Relaxed structures: Cd2Al5

Films of Cd2Al5 with (100) faces were cut to different thicknesses. Each has the bulk's composition, and bare surfaces. Indices refer to the conventional cell of the ordered crystal (I4/mmm). On the cubic axes of the simpler crystal in which Al and Cd aren't told apart, (100) is of the type {110}. The in-plane lattice was held at the bulk's, and all atoms relaxed.

The (100) surface of Cd2Al5 (I4/mmm), 4.4 Å film, relaxed in PBEsol (VASP):
21
Lattice="28.9894 0 0 0 2.9408 0 0 0 15.9409" pbc="T T F"
Cd 12.423 1.47 6.453
Cd 16.566 1.47 6.453
Al 0 1.47 6.593
Al 4.432 1.47 6.561
Al 8.267 1.47 6.584
Al 20.723 1.47 6.584
Al 24.558 1.47 6.561
Cd 2.219 0 7.97
Al 6.349 0 7.97
Al 10.245 0 7.97
Al 14.495 0 7.97
Al 18.745 0 7.97
Al 22.641 0 7.97
Cd 26.771 0 7.97
Al 0 1.47 9.347
Al 4.432 1.47 9.38
Al 8.267 1.47 9.357
Al 20.723 1.47 9.357
Al 24.558 1.47 9.38
Cd 12.423 1.47 9.488
Cd 16.566 1.47 9.488

The (100) surface of Cd2Al5 (I4/mmm), 5.9 Å film, relaxed in PBEsol (VASP):
28
Lattice="28.9894 0 0 0 2.9408 0 0 0 17.4114" pbc="T T F"
Al 4.552 1.47 6.396
Al 24.437 1.47 6.396
Al 14.495 0 6.617
Al 8.377 1.47 6.715
Al 20.612 1.47 6.715
Cd 12.155 1.47 6.848
Cd 16.835 1.47 6.848
Cd 2.279 0 7.335
Cd 26.711 0 7.335
Al 6.343 0 7.871
Al 22.646 0 7.871
Al 0 1.47 8.139
Al 10.19 0 8.235
Al 18.799 0 8.235
Al 4.305 1.47 9.176
Al 24.685 1.47 9.176
Al 14.495 0 9.272
Al 8.151 1.47 9.54
Al 20.838 1.47 9.54
Cd 12.216 1.47 10.076
Cd 16.773 1.47 10.076
Cd 2.34 0 10.563
Cd 26.65 0 10.563
Al 6.118 0 10.696
Al 22.872 0 10.696
Al 0 1.47 10.795
Al 9.943 0 11.016
Al 19.047 0 11.016

The (100) surface of Cd2Al5 (I4/mmm), 7.4 Å film, relaxed in PBEsol (VASP):
35
Lattice="28.9894 0 0 0 2.9408 0 0 0 18.8819" pbc="T T F"
Cd 12.327 1.47 6.318
Cd 16.662 1.47 6.318
Al 0 1.47 6.728
Al 4.496 1.47 6.727
Al 8.417 1.47 6.692
Al 20.573 1.47 6.692
Al 24.494 1.47 6.727
Al 14.495 0 7.609
Cd 2.228 0 7.834
Cd 26.762 0 7.834
Al 6.44 0 8.034
Al 10.428 0 8.016
Al 18.561 0 8.016
Al 22.549 0 8.034
Al 0 1.47 9.441
Al 4.41 1.47 9.441
Al 8.449 1.47 9.441
Cd 12.627 1.47 9.441
Cd 16.363 1.47 9.441
Al 20.541 1.47 9.441
Al 24.58 1.47 9.441
Al 6.44 0 10.848
Al 22.549 0 10.848
Al 10.428 0 10.866
Al 18.561 0 10.866
Cd 2.228 0 11.048
Cd 26.762 0 11.048
Al 14.495 0 11.273
Al 0 1.47 12.154
Al 4.496 1.47 12.155
Al 8.417 1.47 12.189
Al 20.573 1.47 12.189
Al 24.494 1.47 12.155
Cd 12.327 1.47 12.564
Cd 16.662 1.47 12.564
